Relaxed structures: WGeSi

Biaxial strain was applied to WGeSi in the (001) plane. Positive strain is tensile. The atoms and the rest of the lattice relaxed, so that the only stress is the imposed one.

WGeSi (I4mm), -1.5% biaxial strain in the (001) plane, relaxed in PBEsol (GPAW):
{"group": "I4mm", "cell": {"a": 3.208, "c": 8.07}, "sites": [["Ge", "2a", 0, 0, 0.3341], ["Si", "2a", 0, 0, 0.6622], ["W", "2a", 0, 0, 0.0037]]}

WGeSi (I4mm), +1.5% biaxial strain in the (001) plane, relaxed in PBEsol (GPAW):
{"group": "I4mm", "cell": {"a": 3.306, "c": 7.964}, "sites": [["Ge", "2a", 0, 0, 0.3348], ["Si", "2a", 0, 0, 0.6625], ["W", "2a", 0, 0, 0.0027]]}

WGeSi (I4mm), +3% biaxial strain in the (001) plane, relaxed in PBEsol (GPAW):
{"group": "I4mm", "cell": {"a": 3.355, "c": 7.923}, "sites": [["Ge", "2a", 0, 0, 0.3351], ["Si", "2a", 0, 0, 0.6626], ["W", "2a", 0, 0, 0.0023]]}

WGeSi (I4mm), +3% biaxial strain in the (001) plane, other dimensions held, relaxed in PBEsol (GPAW):
{"group": "I4mm", "cell": {"a": 3.355, "c": 8.013}, "sites": [["Ge", "2a", 0, 0, 0.3352], ["Si", "2a", 0, 0, 0.662], ["W", "2a", 0, 0, 0.0028]]}
